Relaxed structures: LuTaO4

In LuTaO4, one Ta atom in 4 was replaced by Nb or W. All runs used one cell of 24 atoms, in which the atoms and the lattice relaxed.

Nb substituting for Ta in LuTaO4 (C2/c), 1 in 4, relaxed in PBEsol (VASP):
24
Lattice="-0.1511 -5.3972 -3.7896 -0.1511 5.3972 -3.7896 6.8927 0 0.0087" pbc="T T T"
O 0.659 -0.33 -6.757
Ta 5.768 1.099 -6.631
O 3.972 -0.331 -6.511
O 5.525 -2.291 -5.072
O 2.076 3.113 -5.08
O 5.918 0.331 -4.841
Lu 0.673 -1.422 -4.736
Ta 4.119 -1.104 -4.732
Lu 4.119 3.983 -4.732
O 2.321 0.331 -4.623
O 2.714 -2.291 -4.392
O 6.162 3.113 -4.383
O 0.43 -3.103 -3.178
O 3.873 2.291 -3.183
O 4.266 -0.331 -2.952
Lu 2.476 -3.979 -2.847
Ta 2.47 1.099 -2.833
Lu 5.914 1.418 -2.827
O 0.686 -0.33 -2.714
O 4.517 -3.106 -2.491
O 1.066 2.294 -2.504
O 2.642 0.337 -1.054
Nb 0.824 -1.127 -0.946
O 5.898 0.337 -0.83

W substituting for Ta in LuTaO4 (C2/c), 1 in 4, spin-polarized, relaxed in PBEsol (VASP):
24
Lattice="-0.154 -5.4025 -3.807 -0.154 5.4025 -3.807 6.8563 0 0.0155" pbc="T T T"
O 0.616 -0.345 -6.775
Ta 5.73 1.079 -6.659
O 3.955 -0.329 -6.543
O 2.041 3.138 -5.158
O 5.48 -2.292 -5.096
Lu 0.665 -1.445 -4.757
O 5.878 0.334 -4.848
Ta 4.093 -1.085 -4.749
Lu 4.093 3.978 -4.749
O 2.307 0.334 -4.65
O 2.705 -2.292 -4.402
O 6.144 3.138 -4.34
O 0.416 -3.121 -3.214
O 3.837 2.29 -3.212
O 4.231 -0.329 -2.955
Lu 2.459 -3.97 -2.85
Ta 2.456 1.079 -2.839
Lu 5.88 1.432 -2.841
O 0.713 -0.345 -2.738
O 4.502 -3.112 -2.479
O 1.067 2.281 -2.493
O 2.611 0.327 -1.041
W 0.819 -1.071 -0.95
O 5.883 0.327 -0.843
